Relaxed structures: La4SnPTe2

In La4SnPTe2, every La atom was replaced by Y, Sm or Gd. Each began in the structure of La4SnPTe2, and the atoms and the lattice relaxed within its symmetry.

La4SnPTe2 (P2/m), relaxed in PBEsol (our DFT code):
{"group": "P2/m", "cell": {"a": 7.717, "b": 4.448, "c": 7.803, "beta": 109.25}, "sites": [["La", "2m", 0.268, 0, 0.774], ["La", "2n", 0.2555, 0.5, 0.2351], ["P", "1e", 0.5, 0.5, 0], ["Sn", "1a", 0, 0, 0], ["Te", "1f", 0, 0.5, 0.5], ["Te", "1g", 0.5, 0, 0.5]]}

La4SnPTe2 (P2/m), relaxed in LDA (CP2K):
{"group": "P2/m", "cell": {"a": 7.68, "b": 4.421, "c": 7.777, "beta": 109.17}, "sites": [["La", "2m", 0.2679, 0, 0.7745], ["La", "2n", 0.2549, 0.5, 0.2348], ["P", "1e", 0.5, 0.5, 0], ["Sn", "1a", 0, 0, 0], ["Te", "1f", 0, 0.5, 0.5], ["Te", "1g", 0.5, 0, 0.5]]}

Y4SnPTe2 (P2/m), relaxed in LDA (CP2K):
{"group": "P2/m", "cell": {"a": 7.248, "b": 4.157, "c": 7.331, "beta": 109.08}, "sites": [["P", "1e", 0.5, 0.5, 0], ["Sn", "1a", 0, 0, 0], ["Te", "1f", 0, 0.5, 0.5], ["Te", "1g", 0.5, 0, 0.5], ["Y", "2m", 0.2707, 0, 0.7798], ["Y", "2n", 0.255, 0.5, 0.23]]}

Sm4SnPTe2 (P2/m), held on the lattice of La4SnPTe2, spin-polarized, relaxed in PBEsol (our DFT code):
{"group": "P2/m", "cell": {"a": 7.717, "b": 4.448, "c": 7.803, "beta": 109.26}, "sites": [["P", "1e", 0.5, 0.5, 0], ["Sm", "2m", 0.2723, 0, 0.7736], ["Sm", "2n", 0.2647, 0.5, 0.2385], ["Sn", "1a", 0, 0, 0], ["Te", "1f", 0, 0.5, 0.5], ["Te", "1g", 0.5, 0, 0.5]]}
